Computed properties of MgZnGeSb2 (P-6m2)

This crystal was derived from CaZnGeAs2 (P-6m2; itself made from CaIn2P2 by substitution) by replacing As by Sb, then replacing Ca by Mg.

Method
VASP relaxed the cell in r2SCAN, with PBE PAW potentials (Mg, Zn, Ge_d, Sb), a 520 eV cutoff, Gaussian smearing of 0.1 eV. A copy was also relaxed with PBEsol (VASP) and the machine-learned potential PET-MAD-S 1.6.

Computing times, on virtual CPUs of a shared Intel Xeon server
Method | k-points | One run
r2SCAN (VASP) | 9×9×2 | 3.2 min on 6 CPUs
PBEsol (VASP) | 9×9×2 | 3.6 min on 1 CPU
TPSS (VASP) | 9×9×2 | 31 min on 2 CPUs
PET-MAD-S 1.6 | n/a | under 1 s on 1 CPU
One run is the wall time to compute the 10-atom cell from scratch, at fixed geometry with those k-points, plus any analysis of its bands, orbitals and charges, which differs between methods.

A machine-learned potential finds that this structure, once disturbed, distorts and gains at least 28 meV per atom. The density of states is a broadened average over interpolated bands, and can be 20% or more from the value at the Fermi level itself.

Structure
The crystal is hexagonal (P-6m2). Its primitive cell in JSON:
{"lattice_angstrom": [[4.2501, 0.0, 0.0], [-2.125, 3.6807, 0.0], [0.0, 0.0, 16.8929]], "species": ["Mg", "Mg", "Zn", "Zn", "Ge", "Ge", "Sb", "Sb", "Sb", "Sb"], "fractional": [[0.0, 0.0, 0.2791], [0.0, 0.0, 0.7209], [0.3333, 0.6667, 0.4264], [0.3333, 0.6667, 0.5736], [0.6667, 0.3333, 0.0752], [0.6667, 0.3333, 0.9248], [0.6667, 0.3333, 0.3674], [0.3333, 0.6667, 0.1485], [0.3333, 0.6667, 0.8515], [0.6667, 0.3333, 0.6326]]}

Stability
At 0 K, PET-MAD-S 1.6 finds no imaginary vibration in a supercell of 40 atoms.

Properties
Property | r2SCAN | PBEsol | PET-MAD-S 1.6
Formation energy (eV/atom) | 0.002 | 0.035 | −0.014
Volume per atom (Å³) | 26.43 | 25.78 | 26.46
Bulk modulus (GPa) | n/a | n/a | 39
Density of states at E_F (states/eV per atom) | 0.35 | 0.38 | n/a

It has no band gap in r2SCAN.